Relaxed structures: ThNI

In ThNI, a fraction x of the Th atoms was replaced by Zr. Every composition used one cell of 12 atoms with 4 of these sites, and the atoms and the lattice relaxed.

ThZrN2I2 (P4mm), relaxed in rev-vdW-DF2 (VASP):
{"group": "P4mm", "cell": {"a": 3.949, "c": 9.237}, "sites": [["I", "1a", 0, 0, 0.3245], ["I", "1b", 0.5, 0.5, 0.6625], ["N", "2c", 0, 0.5, 0.0107], ["Th", "1a", 0, 0, 0.8816], ["Zr", "1b", 0.5, 0.5, 0.11]]}
